Trigonal LiAuB2Si2 from first principles

LiAuB2Si2 was modelled from LiCuB2Si2 (P-3m1; itself made from LiBC by substitution) by replacing Cu by Au.

Structure relaxed by PBE in the program GPAW. Relaxed separately: the machine-learned potential PET-OMat-S and PBEsol (Quantum ESPRESSO).

Computing times, on virtual CPUs of a shared server
Method | k-points | One run
PBE (GPAW) | 12×12×5 | 55 s on 2 CPUs
PBEsol (Quantum ESPRESSO) | 12×12×5 | not given
TPSS (VASP) | 12×12×5 | not given
PET-OMat-S | n/a | under 1 s on 1 CPU
One run is the wall time to compute the 6-atom cell from scratch, at fixed geometry with those k-points, plus any analysis of its bands, orbitals and charges, which differs between methods.

A machine-learned potential finds that this structure, once disturbed, distorts and gains at least 199 meV per atom. The density of states is a broadened average over interpolated bands, and can be 20% or more from the value at the Fermi level itself.

data_LiAuB2Si2
_symmetry_space_group_name_H-M 'P-3m1'
_symmetry_Int_Tables_number 164
_cell_length_a 3.451
_cell_length_b 3.451
_cell_length_c 7.864
_cell_angle_alpha 90
_cell_angle_beta 90
_cell_angle_gamma 120
loop_
_atom_site_label
_atom_site_fract_x
_atom_site_fract_y
_atom_site_fract_z
Li1 0 0 0.5
B1 0.3333 0.6667 0.2787
Si1 0.6667 0.3333 0.2552
Au1 0 0 0

Method | Formation energy (eV/atom) | Volume per atom (Å³) | Density of states at E_F (states/eV per atom) | Highest phonon at Γ (cm⁻¹)
PBE | 0.187 | 13.51 | 0.16 | n/a
PET-OMat-S | 0.182 | 13.45 | n/a | 758
PBEsol | 0.183 | 12.99 | 0.16 | n/a

It has no band gap in PBE.

At 0 K, local-orbital PBE in the program SIESTA finds it unstable, with imaginary vibration at the zone centre (down to 96i cm⁻¹). In PBE it is unstable against its elements.